Relaxed structures: NiS

Superlattices of NiS and NiSe were built with (0001) interfaces. Each has n planes of S and then n of Se, and n was varied. Each stands free: its atoms and lattice relaxed, so the two kinds of layer share one in-plane lattice. The two pure crystals are given unstrained, in the same structure.

Ni2SeS (P-6m2), 3 + 3 superlattice, relaxed in PBE (VASP):
{"group": "P-6m2", "cell": {"a": 3.567, "c": 15.747}, "sites": [["Ni", "2i", "2/3", "1/3", 0.0864], ["Ni", "2i", "2/3", "1/3", 0.2596], ["Ni", "2i", "2/3", "1/3", 0.4198], ["S", "1b", 0, 0, 0.5], ["S", "2h", "1/3", "2/3", 0.3393], ["Se", "1c", "1/3", "2/3", 0], ["Se", "2g", 0, 0, 0.173]]}

Ni2SeS (P-3m1), 4 + 4 superlattice, relaxed in PBE (VASP):
{"group": "P-3m1", "cell": {"a": 3.569, "c": 20.974}, "sites": [["Ni", "1a", 0, 0, 0], ["Ni", "1b", 0, 0, 0.5], ["Ni", "2c", 0, 0, 0.1298], ["Ni", "2c", 0, 0, 0.2595], ["Ni", "2c", 0, 0, 0.3797], ["S", "2d", "1/3", "2/3", 0.3193], ["S", "2d", "1/3", "2/3", 0.5602], ["Se", "2d", "1/3", "2/3", 0.0648], ["Se", "2d", "1/3", "2/3", 0.8054]]}
